Relaxed structures: GaAl2N3

In GaAl2N3, one Ga atom in 8 (site 2 of 2) was replaced by B, Cd or In. All runs used one cell of 48 atoms, in which the atoms and the lattice relaxed.

GaAl2N3 (P3m1), relaxed in PBE (VASP):
{"group": "P3m1", "cell": {"a": 3.157, "c": 15.304}, "sites": [["Al", "1a", 0, 0, 0.5], ["Al", "1c", "2/3", "1/3", 0.0002], ["Al", "1c", "2/3", "1/3", 0.3367], ["Al", "1c", "2/3", "1/3", 0.6634], ["Ga", "1a", 0, 0, 0.1678], ["Ga", "1a", 0, 0, 0.8312], ["N", "1a", 0, 0, 0.038], ["N", "1a", 0, 0, 0.3752], ["N", "1a", 0, 0, 0.7014], ["N", "1c", "2/3", "1/3", 0.212], ["N", "1c", "2/3", "1/3", 0.5386], ["N", "1c", "2/3", "1/3", 0.8754]]}

B substituting for Ga (site 2 of 2) in GaAl2N3 (P3m1), 1 in 8, relaxed in PBE (VASP):
{"group": "P3m1", "cell": {"a": 6.266, "c": 15.16}, "sites": [["Al", "1a", 0, 0, 0.5], ["Al", "1b", "1/3", "2/3", 0.3364], ["Al", "1b", "1/3", "2/3", 0.6649], ["Al", "1b", "1/3", "2/3", 0.999], ["Al", "3d", 0.3254, 0.1627, 0.6684], ["Al", "3d", 0.3289, 0.1645, 0.9939], ["Al", "3d", 0.3344, 0.1672, 0.3363], ["Al", "3d", 0.5009, 0.0017, 0.5026], ["B", "1a", 0, 0, 0.8348], ["Ga", "1a", 0, 0, 0.168], ["Ga", "3d", 0.0027, 0.5013, 0.8325], ["Ga", "3d", 0.5006, 0.0012, 0.166], ["N", "1a", 0, 0, 0.2984], ["N", "1a", 0, 0, 0.6242], ["N", "1a", 0, 0, 0.9434], ["N", "1b", "1/3", "2/3", 0.1236], ["N", "1b", "1/3", "2/3", 0.4635], ["N", "1b", "1/3", "2/3", 0.7884], ["N", "3d", 0.001, 0.5005, 0.9612], ["N", "3d", 0.2918, 0.1459, 0.7954], ["N", "3d", 0.3301, 0.1651, 0.1204], ["N", "3d", 0.3343, 0.1672, 0.462], ["N", "3d", 0.5001, 0.0003, 0.2972], ["N", "3d", 0.5016, 0.0032, 0.6292]]}

Cd substituting for Ga (site 2 of 2) in GaAl2N3 (P3m1), 1 in 8, relaxed in PBE (VASP):
{"group": "P3m1", "cell": {"a": 6.331, "c": 15.452}, "sites": [["Al", "1a", 0, 0, 0.499], ["Al", "1b", "1/3", "2/3", 0.0011], ["Al", "1b", "1/3", "2/3", 0.3367], ["Al", "1b", "1/3", "2/3", 0.661], ["Al", "3d", 0.001, 0.5005, 0.4979], ["Al", "3d", 0.3325, 0.1662, 0.3364], ["Al", "3d", 0.3347, 0.1673, 0.0042], ["Al", "3d", 0.3369, 0.1684, 0.6592], ["Cd", "1a", 0, 0, 0.838], ["Ga", "1a", 0, 0, 0.1686], ["Ga", "3d", 0.0002, 0.5001, 0.8331], ["Ga", "3d", 0.0005, 0.5002, 0.1711], ["N", "1a", 0, 0, 0.2983], ["N", "1a", 0, 0, 0.6234], ["N", "1a", 0, 0, 0.9783], ["N", "1b", "1/3", "2/3", 0.1254], ["N", "1b", "1/3", "2/3", 0.4597], ["N", "1b", "1/3", "2/3", 0.7871], ["N", "3d", 0.0004, 0.5002, 0.2995], ["N", "3d", 0.0022, 0.5011, 0.6212], ["N", "3d", 0.3329, 0.1665, 0.4603], ["N", "3d", 0.3368, 0.1684, 0.1277], ["N", "3d", 0.3608, 0.1804, 0.7816], ["N", "3d", 0.5004, 0.0007, 0.9625]]}

In substituting for Ga (site 2 of 2) in GaAl2N3 (P3m1), 1 in 8, relaxed in PBE (VASP):
{"group": "P3m1", "cell": {"a": 6.343, "c": 15.389}, "sites": [["Al", "1a", 0, 0, 0.4997], ["Al", "1b", "1/3", "2/3", 0.0002], ["Al", "1b", "1/3", "2/3", 0.3368], ["Al", "1b", "1/3", "2/3", 0.662], ["Al", "3d", 0.0008, 0.5004, 0.4987], ["Al", "3d", 0.3328, 0.1664, 0.3366], ["Al", "3d", 0.3361, 0.1681, 0.0031], ["Al", "3d", 0.3365, 0.1682, 0.6606], ["Ga", "1a", 0, 0, 0.1691], ["Ga", "3d", 0.0007, 0.5003, 0.1704], ["Ga", "3d", 0.5008, 0.0015, 0.8315], ["In", "1a", 0, 0, 0.8338], ["N", "1a", 0, 0, 0.2986], ["N", "1a", 0, 0, 0.6243], ["N", "1a", 0, 0, 0.973], ["N", "1b", "1/3", "2/3", 0.1251], ["N", "1b", "1/3", "2/3", 0.4603], ["N", "1b", "1/3", "2/3", 0.7877], ["N", "3d", 0.0003, 0.5001, 0.2993], ["N", "3d", 0.0015, 0.5008, 0.6225], ["N", "3d", 0.333, 0.1665, 0.4608], ["N", "3d", 0.3354, 0.1677, 0.127], ["N", "3d", 0.3528, 0.1764, 0.7836], ["N", "3d", 0.5003, 0.0007, 0.9623]]}
